Relaxed structures: FePd6Au

Biaxial strain was applied to FePd6Au in the (110) plane. Positive strain is tensile. The atoms and the rest of the lattice relaxed, so that the only stress is the imposed one.

FePd6Au (P4/mmm), +0.5% biaxial strain in the (110) plane, spin-polarized, relaxed in PBE (VASP):
{"group": "Cmmm", "cell": {"a": 5.562, "b": 5.615, "c": 7.881}, "sites": [["Au", "2d", 0, 0, 0.5], ["Fe", "2a", 0, 0, 0], ["Pd", "2b", 0, 0.5, 0], ["Pd", "2c", 0, 0.5, 0.5], ["Pd", "8m", 0.25, 0.25, 0.2378]]}

FePd6Au (P4/mmm), +1% biaxial strain in the (110) plane, spin-polarized, relaxed in PBE (VASP):
{"group": "Cmmm", "cell": {"a": 5.538, "b": 5.642, "c": 7.92}, "sites": [["Au", "2d", 0, 0, 0.5], ["Fe", "2a", 0, 0, 0], ["Pd", "2b", 0, 0.5, 0], ["Pd", "2c", 0, 0.5, 0.5], ["Pd", "8m", 0.25, 0.25, 0.2377]]}

FePd6Au (P4/mmm), +1.5% biaxial strain in the (110) plane, spin-polarized, relaxed in PBE (VASP):
{"group": "Cmmm", "cell": {"a": 5.516, "b": 5.67, "c": 7.96}, "sites": [["Au", "2d", 0, 0, 0.5], ["Fe", "2a", 0, 0, 0], ["Pd", "2b", 0, 0.5, 0], ["Pd", "2c", 0, 0.5, 0.5], ["Pd", "8m", 0.25, 0.25, 0.2376]]}

FePd6Au (P4/mmm), +1.5% biaxial strain in the (110) plane, other dimensions held, spin-polarized, relaxed in PBE (VASP):
{"group": "Cmmm", "cell": {"a": 5.587, "b": 5.67, "c": 7.96}, "sites": [["Au", "2d", 0, 0, 0.5], ["Fe", "2a", 0, 0, 0], ["Pd", "2b", 0, 0.5, 0], ["Pd", "2c", 0, 0.5, 0.5], ["Pd", "8m", 0.25, 0.25, 0.2374]]}
